MgSc3Co2 (P4/mmm)

This crystal was modelled from MgSc3Ru2 (P4/mmm) by replacing Ru by Co.

We optimised the atoms and lattice with plane-wave PBEsol in our DFT code, keeping the symmetry. For comparison we relaxed it with the hybrid HSE06 (our DFT code) and the machine-learned potential PET-OMat-S.

Computing times, on virtual CPUs of a shared AMD EPYC server
Method | k-points | One run
PBEsol (our DFT code) | 11×11×4 | 46 s on 1 CPU
r2SCAN (our DFT code) | 11×11×4 | 53 s on 1 CPU
HSE06 (our DFT code) | 9×9×3 | 41 s on 6 CPUs
PET-OMat-S | n/a | under 1 s on 1 CPU
PBEsol+DMFT (w2dynamics) | 14×14×4 | not given
One run is the wall time to compute the 6-atom cell from scratch, at fixed geometry with those k-points, plus any analysis of its bands, orbitals and charges, which differs between methods. DMFT's k-points and times are for primitive cells, which can have fewer atoms, and one run covers its bands and all the iterations of its loop.

HSE06 tends to make a metal's bands too wide and its moments too large, so a GGA is often nearer to measurement. The density of states is a broadened average over interpolated bands, and can be 20% or more from the value at the Fermi level itself. Bulk MgSc3Co2 was computed with parallel spins. At its relaxed geometry under PBEsol, one antiparallel start ends within 15 meV per magnetic atom, so the true order is left open.

The crystal is tetragonal (P4/mmm). Its primitive cell in POSCAR format:
MgSc3Co2
1.0
3.1078 0 0
0 3.1078 0
0 0 10.8391
Mg Sc Co
1 3 2
Direct
0.5 0.5 0.5
0 0 0
0 0 0.2796
0 0 0.7204
0.5 0.5 0.1464
0.5 0.5 0.8536

Formation energy (eV/atom): PBEsol gives −0.275, HSE06 gives −0.406, PET-OMat-S gives −0.282
Spin moment per atom (μB): PBEsol gives 0.15, HSE06 gives 0.19
Volume per atom (Å³): PBEsol gives 17.45, HSE06 gives 18.96, PET-OMat-S gives 18.15
Bulk modulus (GPa): PBEsol gives 75, HSE06 gives 68, PET-OMat-S gives 71
Density of states at E_F (states/eV per atom): PBEsol gives 0.60, HSE06 gives 0.36
Shear modulus (GPa): PBEsol gives 40, HSE06 gives 53, PET-OMat-S gives 37

It has no band gap in PBEsol, and the states at the Fermi level are mainly Sc d and Co d. It has none in HSE06 either. r2SCAN-L in the program VASP has no result, as it failed a test of convergence. Dynamical mean-field theory (PBEsol+DMFT in w2dynamics; U = 7.3 eV and J = 0.88 eV on Co d) describes the paramagnet at 600 K. Such results depend on U and J. The paramagnet is a Fermi liquid. It has a mass enhancement of 1.4 and no large unscreened d moment.

At 0 K, PBEsol finds no imaginary vibration at the zone centre.